Ru2CoAg (P3m1)

Ru2CoAg was built from Ru2CoPt (P3m1; itself made from Ru by substitution) by replacing Pt by Ag.

We optimised the atoms and lattice with plane-wave PBE in VASP, keeping the symmetry. For comparison we relaxed it with the machine-learned potential SevenNet-l3i5.

Computing times, on virtual CPUs of a shared server
Method | k-points | One run
PBE (VASP) | 15×15×4 | not given
r2SCAN (GPAW) | 15×15×4 | 8.9 min on 8 CPUs
SevenNet-l3i5 | n/a | under 1 s on 1 CPU
One run is the wall time to compute the 4-atom cell from scratch, at fixed geometry with those k-points, plus any analysis of its bands, orbitals and charges, which differs between methods.

The plasma energy is the unscreened one, from the bands' slopes on the Fermi surface, which was sampled on a fine grid of its own, and not on the k-mesh. It is not the plasmon's energy, which is shifted by transitions between bands. Among metals that have been measured, Drude fits to optical data mostly come within 10% of such values for simple and noble metals. They are up to about 40% lower for transition metals and their compounds, and lower still for strongly correlated ones. The mean over directions is a root mean square. Bulk Ru2CoAg was computed with parallel spins. At its relaxed geometry under PBE, the lower of two antiparallel starts ends within 15 meV per magnetic atom, so the true order is left open.

Formation energy (eV/atom): PBE gives 0.246, SevenNet-l3i5 gives 0.260
Spin moment per atom (μB): PBE gives 0.36
Volume per atom (Å³): PBE gives 14.13, SevenNet-l3i5 gives 14.13
Drude plasma energy (mean over directions), in eV: PBE gives 5.51

It has no band gap in PBE, and the states at the Fermi level are mainly Ru d and Co d.

At 0 K, SevenNet-l3i5 finds it unstable, with imaginary vibration in a supercell of 64 atoms (down to 27i cm⁻¹). In PBE it is unstable against its elements.

The crystal is trigonal (P3m1). Its primitive cell in JSON:
{"lattice_angstrom": [[2.7233, 0.0, 0.0], [-1.3617, 2.3585, 0.0], [0.0, 0.0, 8.799]], "species": ["Co", "Ru", "Ru", "Ag"], "fractional": [[0.3333, 0.6667, 0.1437], [0.6667, 0.3333, 0.3695], [0.3333, 0.6667, 0.6029], [0.6667, 0.3333, 0.8839]]}